Relaxed structures: Li2LuIn

One point defect at a time was put into Li2LuIn: In-on-Li antisite; In vacancy; Lu vacancy. The perfect cell has 32 atoms. Its lattice was held, and the atoms relaxed.

Li2LuIn (Fm-3m), relaxed in optB88-vdW (SIESTA):
{"group": "Fm-3m", "cell": {"a": 6.743}, "sites": [["In", "4b", 0, 0, 0.5], ["Li", "8c", 0.25, 0.25, 0.25], ["Lu", "4a", 0, 0, 0]]}

A neutral In-on-Li antisite in Li2LuIn (Fm-3m), 32-atom cell, relaxed in PBE (VASP):
{"group": "F-43m", "cell": {"a": 13.547}, "sites": [["In", "4a", 0, 0, 0], ["In", "16e", 0.125, 0.125, 0.375], ["In", "16e", 0.1304, 0.1304, 0.8696], ["Li", "4b", 0, 0, 0.5], ["Li", "4c", 0.25, 0.25, 0.25], ["Li", "4d", 0.25, 0.25, 0.75], ["Li", "24f", 0, 0, 0.2489], ["Li", "24g", 0.0009, 0.25, 0.75], ["Lu", "16e", 0.1236, 0.1236, 0.6236], ["Lu", "16e", 0.1289, 0.1289, 0.1289]]}

A neutral In-on-Li antisite in Li2LuIn (Fm-3m), 32-atom cell, relaxed in optB88-vdW (SIESTA):
{"group": "F-43m", "cell": {"a": 13.486}, "sites": [["In", "4a", 0, 0, 0], ["In", "16e", 0.125, 0.125, 0.375], ["In", "16e", 0.1307, 0.1307, 0.8693], ["Li", "4b", 0, 0, 0.5], ["Li", "4c", 0.25, 0.25, 0.25], ["Li", "4d", 0.25, 0.25, 0.75], ["Li", "24f", 0, 0, 0.2493], ["Li", "24g", 0.0011, 0.25, 0.75], ["Lu", "16e", 0.1235, 0.1235, 0.6235], ["Lu", "16e", 0.1291, 0.1291, 0.1291]]}

A neutral In vacancy in Li2LuIn (Fm-3m), 32-atom cell, relaxed in PBE (VASP):
{"group": "Fm-3m", "cell": {"a": 13.547}, "sites": [["In", "4a", 0, 0, 0], ["In", "24d", 0, 0.25, 0.25], ["Li", "32f", 0.1236, 0.1236, 0.3764], ["Li", "32f", 0.1264, 0.1264, 0.1264], ["Lu", "8c", 0.25, 0.25, 0.25], ["Lu", "24e", 0, 0, 0.2418]]}

A neutral In vacancy in Li2LuIn (Fm-3m), 32-atom cell, relaxed in optB88-vdW (SIESTA):
{"group": "Fm-3m", "cell": {"a": 13.486}, "sites": [["In", "4a", 0, 0, 0], ["In", "24d", 0, 0.25, 0.25], ["Li", "32f", 0.1228, 0.1228, 0.3772], ["Li", "32f", 0.1266, 0.1266, 0.1266], ["Lu", "8c", 0.25, 0.25, 0.25], ["Lu", "24e", 0, 0, 0.2412]]}

A neutral Lu vacancy in Li2LuIn (Fm-3m), 32-atom cell, relaxed in PBE (VASP):
{"group": "Fm-3m", "cell": {"a": 13.547}, "sites": [["In", "8c", 0.25, 0.25, 0.25], ["In", "24e", 0, 0, 0.2593], ["Li", "32f", 0.1082, 0.1082, 0.1082], ["Li", "32f", 0.1245, 0.1245, 0.3755], ["Lu", "4b", 0, 0, 0.5], ["Lu", "24d", 0, 0.25, 0.25]]}

A neutral Lu vacancy in Li2LuIn (Fm-3m), 32-atom cell, relaxed in optB88-vdW (SIESTA):
{"group": "Fm-3m", "cell": {"a": 13.486}, "sites": [["In", "8c", 0.25, 0.25, 0.25], ["In", "24e", 0, 0, 0.2592], ["Li", "32f", 0.1087, 0.1087, 0.1087], ["Li", "32f", 0.1246, 0.1246, 0.3754], ["Lu", "4b", 0, 0, 0.5], ["Lu", "24d", 0, 0.25, 0.25]]}
